Relaxed structures: HfZr3O8

The amount of Y in HfZr3O8 was varied, by putting it in place of one Zr atom (4-fold site) in cells of 48 and 24 atoms. In each cell the atoms and the lattice relaxed.

HfZr3O8 (P-42m), relaxed in r2SCAN (VASP):
{"group": "P-42m", "cell": {"a": 5.081, "c": 5.212}, "sites": [["Hf", "1a", 0, 0, 0], ["O", "4n", 0.246, 0.246, 0.8034], ["O", "4n", 0.2537, 0.2537, 0.3011], ["Zr", "1d", 0.5, 0.5, 0], ["Zr", "2f", 0, 0.5, 0.5]]}

Y substituting for Zr (4-fold site) in HfZr3O8 (P-42m), 8.33% Y, relaxed in r2SCAN (VASP):
{"group": "I222", "cell": {"a": 10.218, "b": 10.231, "c": 10.396}, "sites": [["Hf", "8k", 0.2477, 0.4986, 0.2507], ["O", "8k", 0.1203, 0.1167, 0.8458], ["O", "8k", 0.1233, 0.3704, 0.8988], ["O", "8k", 0.1237, 0.117, 0.3461], ["O", "8k", 0.1239, 0.129, 0.597], ["O", "8k", 0.1239, 0.1307, 0.0965], ["O", "8k", 0.124, 0.3817, 0.1474], ["O", "8k", 0.1283, 0.375, 0.6521], ["O", "8k", 0.1316, 0.3663, 0.3897], ["Y", "2b", 0, 0.5, 0.5], ["Zr", "2a", 0, 0, 0], ["Zr", "2c", 0, 0, 0.5], ["Zr", "2d", 0, 0.5, 0], ["Zr", "8k", 0.0021, 0.2504, 0.2494], ["Zr", "8k", 0.2494, 0.2494, 0.498]]}

Y substituting for Zr (4-fold site) in HfZr3O8 (P-42m), 8.33% Y, relaxed in PBEsol (VASP):
{"group": "I222", "cell": {"a": 10.178, "b": 10.189, "c": 10.293}, "sites": [["Hf", "8k", 0.2481, 0.4988, 0.25], ["O", "8k", 0.1203, 0.1167, 0.8489], ["O", "8k", 0.1221, 0.1172, 0.3491], ["O", "8k", 0.1224, 0.3819, 0.1452], ["O", "8k", 0.1242, 0.1307, 0.0994], ["O", "8k", 0.1248, 0.3707, 0.8966], ["O", "8k", 0.1255, 0.1283, 0.5999], ["O", "8k", 0.1281, 0.3749, 0.6498], ["O", "8k", 0.1315, 0.3666, 0.3877], ["Y", "2b", 0, 0.5, 0.5], ["Zr", "2a", 0, 0, 0], ["Zr", "2c", 0, 0, 0.5], ["Zr", "2d", 0, 0.5, 0], ["Zr", "8k", 0.0015, 0.2503, 0.2493], ["Zr", "8k", 0.2493, 0.25, 0.4983]]}

Y substituting for Zr (4-fold site) in HfZr3O8 (P-42m), 16.7% Y, spin-polarized, relaxed in r2SCAN (VASP):
{"group": "F222", "cell": {"a": 10.241, "b": 10.311, "c": 10.387}, "sites": [["Hf", "8i", 0.25, 0.0029, 0.75], ["O", "16k", 0.1178, 0.1088, 0.852], ["O", "16k", 0.1215, 0.1357, 0.0996], ["O", "16k", 0.128, 0.1191, 0.3482], ["O", "16k", 0.1305, 0.14, 0.6117], ["Y", "4b", 0, 0, 0.5], ["Zr", "4a", 0, 0, 0], ["Zr", "8h", 0.25, 0.25, 0.0015], ["Zr", "8j", 0.0004, 0.25, 0.75]]}

Y substituting for Zr (4-fold site) in HfZr3O8 (P-42m), 16.7% Y, spin-polarized, relaxed in PBEsol (VASP):
{"group": "F222", "cell": {"a": 10.202, "b": 10.248, "c": 10.307}, "sites": [["Hf", "8i", 0.25, 0.0028, 0.75], ["O", "16k", 0.1173, 0.1106, 0.8539], ["O", "16k", 0.1235, 0.1337, 0.102], ["O", "16k", 0.1268, 0.12, 0.3502], ["O", "16k", 0.1318, 0.1381, 0.6132], ["Y", "4b", 0, 0, 0.5], ["Zr", "4a", 0, 0, 0], ["Zr", "8h", 0.25, 0.25, 0.0015], ["Zr", "8j", 0.0003, 0.25, 0.75]]}
